Crystal record: PtCo2Ru2Al5 (C2/m)

This crystal was built from IrCo2Cu2Al5 (C2/m; itself made from AlCu by substitution) by replacing Ir by Pt, then replacing Cu by Ru.

VASP relaxed the cell in r2SCAN, with PBE PAW potentials (Al, Co, Ru_pv, Pt), a 500 eV cutoff, Gaussian smearing of 0.1 eV. A copy was also relaxed with PBEsol (VASP) and the machine-learned potential PET-OMat-S.

Computing times, on virtual CPUs of a shared Intel Xeon server
Method | k-points | One run
r2SCAN (VASP) | 8×8×8 | 4.9 min on 16 CPUs
PBEsol (VASP) | 8×8×8 | 1.9 min on 8 CPUs
PET-OMat-S | n/a | under 1 s on 1 CPU
One run is the wall time to compute the 10-atom cell from scratch, at fixed geometry with those k-points, plus any analysis of its bands, orbitals and charges, which differs between methods.

The properties listed below are for a state with no moment on Co. The density of states is a broadened average over interpolated bands, and can be 20% or more from the value at the Fermi level itself.

Formation energy (eV/atom): r2SCAN gives −0.460, PBEsol gives −0.466, PET-OMat-S gives −0.481
Volume per atom (Å³): r2SCAN gives 14.13, PBEsol gives 14.04, PET-OMat-S gives 14.42
Bulk modulus (GPa): PET-OMat-S gives 157
Density of states within 0.4 eV of E_F (states/eV per atom): r2SCAN gives 0.82, PBEsol gives 0.89

It has no band gap in r2SCAN, and the states at the Fermi level are mainly Co d and Ru d.

At 0 K, PET-OMat-S finds no imaginary vibration in a supercell of 80 atoms.

data_PtCo2Ru2Al5
_symmetry_space_group_name_H-M 'C2/m'
_symmetry_Int_Tables_number 12
_cell_length_a 12.07
_cell_length_b 4.016
_cell_length_c 6.981
_cell_angle_alpha 90
_cell_angle_beta 123.37
_cell_angle_gamma 90
loop_
_atom_site_label
_atom_site_fract_x
_atom_site_fract_y
_atom_site_fract_z
Al1 0 0.5 0.5
Al2 0.8429 0 0.138
Al3 0.6363 0 0.2567
Co1 0.2604 0 0.2744
Ru1 0.1092 0 0.4605
Pt1 0 0 0